Relaxed structures: WNb3S7Te

Hydrostatic pressure was applied to WNb3S7Te. The atoms and the lattice relaxed at each pressure.

WNb3S7Te (Pm), at 1.5 GPa, relaxed in r2SCAN+rVV10 (VASP):
{"group": "Pm", "cell": {"a": 5.757, "b": 3.329, "c": 12.315, "beta": 90.4}, "sites": [["Nb", "1a", 0.3285, 0, 0.7447], ["Nb", "1b", 0.1799, 0.5, 0.2627], ["Nb", "1b", 0.8447, 0.5, 0.7439], ["S", "1a", 0.3319, 0, 0.1347], ["S", "1a", 0.3353, 0, 0.3893], ["S", "1a", 0.6661, 0, 0.6197], ["S", "1a", 0.6697, 0, 0.868], ["S", "1b", 0.1699, 0.5, 0.6171], ["S", "1b", 0.1732, 0.5, 0.8727], ["S", "1b", 0.8281, 0.5, 0.3778], ["Te", "1b", 0.8244, 0.5, 0.1073], ["W", "1a", 0.6484, 0, 0.262]]}

WNb3S7Te (Pm), at 1.5 GPa, relaxed in rev-vdW-DF2 (Quantum ESPRESSO):
{"group": "Pm", "cell": {"a": 5.739, "b": 3.319, "c": 12.251, "beta": 90.32}, "sites": [["Nb", "1a", 0.3306, 0, 0.7449], ["Nb", "1b", 0.1784, 0.5, 0.2628], ["Nb", "1b", 0.8401, 0.5, 0.7439], ["S", "1a", 0.3333, 0, 0.1333], ["S", "1a", 0.3364, 0, 0.3908], ["S", "1a", 0.6662, 0, 0.6172], ["S", "1a", 0.669, 0, 0.8705], ["S", "1b", 0.1684, 0.5, 0.616], ["S", "1b", 0.1707, 0.5, 0.8739], ["S", "1b", 0.8284, 0.5, 0.3804], ["Te", "1b", 0.8265, 0.5, 0.1039], ["W", "1a", 0.652, 0, 0.2623]]}

WNb3S7Te (Pm), at 3 GPa, relaxed in r2SCAN+rVV10 (VASP):
{"group": "Pm", "cell": {"a": 5.732, "b": 3.314, "c": 12.127, "beta": 90.43}, "sites": [["Nb", "1a", 0.3287, 0, 0.745], ["Nb", "1b", 0.1798, 0.5, 0.2625], ["Nb", "1b", 0.8443, 0.5, 0.744], ["S", "1a", 0.3319, 0, 0.1322], ["S", "1a", 0.3354, 0, 0.3911], ["S", "1a", 0.6659, 0, 0.6178], ["S", "1a", 0.6696, 0, 0.8701], ["S", "1b", 0.1697, 0.5, 0.6155], ["S", "1b", 0.1731, 0.5, 0.875], ["S", "1b", 0.8284, 0.5, 0.3798], ["Te", "1b", 0.8244, 0.5, 0.1051], ["W", "1a", 0.6488, 0, 0.262]]}

WNb3S7Te (Pm), at 3 GPa, relaxed in rev-vdW-DF2 (Quantum ESPRESSO):
{"group": "Pm", "cell": {"a": 5.71, "b": 3.302, "c": 12.065, "beta": 90.38}, "sites": [["Nb", "1a", 0.3308, 0, 0.7452], ["Nb", "1b", 0.1776, 0.5, 0.2626], ["Nb", "1b", 0.8405, 0.5, 0.744], ["S", "1a", 0.3329, 0, 0.1308], ["S", "1a", 0.3363, 0, 0.3927], ["S", "1a", 0.6662, 0, 0.6153], ["S", "1a", 0.6695, 0, 0.8726], ["S", "1b", 0.1686, 0.5, 0.6141], ["S", "1b", 0.1711, 0.5, 0.8764], ["S", "1b", 0.8283, 0.5, 0.3827], ["Te", "1b", 0.826, 0.5, 0.1014], ["W", "1a", 0.6523, 0, 0.2623]]}

WNb3S7Te (Pm), at 4.5 GPa, relaxed in r2SCAN+rVV10 (VASP):
{"group": "Pm", "cell": {"a": 5.707, "b": 3.299, "c": 11.977, "beta": 90.49}, "sites": [["Nb", "1a", 0.3291, 0, 0.7454], ["Nb", "1b", 0.1792, 0.5, 0.2623], ["Nb", "1b", 0.8444, 0.5, 0.744], ["S", "1a", 0.3315, 0, 0.1301], ["S", "1a", 0.3353, 0, 0.3925], ["S", "1a", 0.6659, 0, 0.6162], ["S", "1a", 0.6702, 0, 0.8718], ["S", "1b", 0.1698, 0.5, 0.614], ["S", "1b", 0.1734, 0.5, 0.8769], ["S", "1b", 0.8285, 0.5, 0.3816], ["Te", "1b", 0.8238, 0.5, 0.1032], ["W", "1a", 0.6489, 0, 0.262]]}

WNb3S7Te (Pm), at 4.5 GPa, relaxed in rev-vdW-DF2 (Quantum ESPRESSO):
{"group": "Pm", "cell": {"a": 5.683, "b": 3.286, "c": 11.921, "beta": 90.4}, "sites": [["Nb", "1a", 0.331, 0, 0.7455], ["Nb", "1b", 0.1768, 0.5, 0.2624], ["Nb", "1b", 0.8407, 0.5, 0.7439], ["S", "1a", 0.3326, 0, 0.1289], ["S", "1a", 0.3362, 0, 0.3941], ["S", "1a", 0.6662, 0, 0.6137], ["S", "1a", 0.6698, 0, 0.8742], ["S", "1b", 0.1688, 0.5, 0.6127], ["S", "1b", 0.1713, 0.5, 0.8783], ["S", "1b", 0.8282, 0.5, 0.3847], ["Te", "1b", 0.8255, 0.5, 0.0993], ["W", "1a", 0.6529, 0, 0.2623]]}
